Relaxed structures: NaLi3H8N4

One point defect at a time was put into NaLi3H8N4: H vacancy (site 2 of 2); Li vacancy (4-fold site); Li vacancy (6-fold site). The perfect cell has 32 atoms. Its lattice was held, and the atoms relaxed.

NaLi3H8N4 (I-4), relaxed in PBEsol (Quantum ESPRESSO):
{"group": "I-4", "cell": {"a": 4.971, "c": 11.514}, "sites": [["H", "8g", 0.0699, 0.1751, 0.3897], ["H", "8g", 0.0929, 0.7523, 0.1686], ["Li", "2a", 0, 0, 0], ["Li", "4f", 0, 0.5, 0.5127], ["N", "8g", 0.2327, 0.7559, 0.1015], ["Na", "2d", 0, 0.5, 0.75]]}

A neutral H vacancy (site 2 of 2) in NaLi3H8N4 (I-4), 32-atom cell, spin-polarized, relaxed in PBEsol (Quantum ESPRESSO):
31
Lattice="-2.4854 -2.4854 5.757 2.4854 2.4854 5.757 -4.9707 4.9707 0" pbc="T T T"
Li -0.009 0.006 0.041
N -1.31 1.228 1.001
H -3.278 2.816 1.176
N -3.79 3.72 1.156
H -1.48 2.121 1.514
H -4.44 3.633 1.961
Na -2.441 0 2.839
Na -2.471 4.945 2.876
H -3.631 2.081 3.749
H -6.195 2.961 3.835
H -1.016 3.026 3.853
H 0.398 0.831 4.334
H -4.601 0.919 4.31
N -3.692 1.376 4.509
N 1.283 1.312 4.584
N -6.268 3.653 4.606
N -1.244 3.658 4.645
H -5.342 4.118 4.572
H -0.364 4.199 4.759
Li -2.567 0.005 5.574
Li -2.508 4.975 5.63
Li -2.521 2.489 5.741
Li -0.057 2.328 5.876
Li -4.976 2.449 5.88
N -1.403 1.226 6.942
N -3.675 3.694 6.908
H -4.208 4.581 6.971
H -1.054 0.268 7.127
H -2.076 1.363 7.722
H -2.989 3.79 7.682
H -1.145 -0.44 9.606

A neutral Li vacancy (4-fold site) in NaLi3H8N4 (I-4), 32-atom cell, spin-polarized, relaxed in PBEsol (Quantum ESPRESSO):
{"group": "C2", "cell": {"a": 7.03, "b": 11.514, "c": 7.03, "beta": 90.0}, "sites": [["H", "4c", 0.0507, 0.6005, 0.1193], ["H", "4c", 0.0652, 0.1411, 0.6254], ["H", "4c", 0.0666, 0.1478, 0.8573], ["H", "4c", 0.0783, 0.6768, 0.3104], ["H", "4c", 0.1198, 0.9023, 0.4465], ["H", "4c", 0.1299, 0.3523, 0.9383], ["H", "4c", 0.1384, 0.8515, 0.0613], ["H", "4c", 0.1881, 0.3262, 0.583], ["Li", "2b", 0, 0.5011, 0.5], ["Li", "4c", 0.2359, 0.9881, 0.7575], ["Li", "4c", 0.2434, 0.0128, 0.2324], ["N", "4c", 0.0022, 0.1045, 0.7447], ["N", "4c", 0.0095, 0.6029, 0.261], ["N", "4c", 0.2392, 0.3983, 0.5102], ["N", "4c", 0.246, 0.3944, 0.9982], ["Na", "4c", 0.2492, 0.7499, 0.7444]]}

A neutral Li vacancy (6-fold site) in NaLi3H8N4 (I-4), 32-atom cell, spin-polarized, relaxed in PBEsol (Quantum ESPRESSO):
31
Lattice="-2.4854 -2.4854 5.757 2.4854 2.4854 5.757 -4.9707 4.9707 0" pbc="T T T"
Li -0.006 -0.005 0.02
H -3.228 2.789 0.912
N -3.717 3.692 1.056
N -0.723 1.428 1.393
H -1.435 2.151 1.618
H -4.318 3.502 1.88
H -0.193 1.314 2.284
H -3.685 2.058 3.747
H -1.326 2.838 3.86
H -5.408 4.18 4.319
N -1.319 -1.32 4.475
N -3.651 1.32 4.475
N -1.326 3.658 4.496
N -3.645 6.284 4.496
H 0.34 1.298 4.813
H -0.34 3.673 4.813
Li -2.485 0 5.485
Li -2.485 4.971 5.485
Li -4.971 2.485 5.785
Li -2.48 2.49 5.777
H -4.228 4.667 6.669
N -3.739 3.764 6.813
N -1.763 1.058 7.15
H -1.05 0.335 7.375
H -3.138 3.954 7.637
H -2.293 1.171 8.041
Na 0 2.485 8.43
Na -4.971 2.485 8.551
H -3.771 5.398 9.504
H -1.16 -0.352 9.617
H -2.048 3.276 10.076
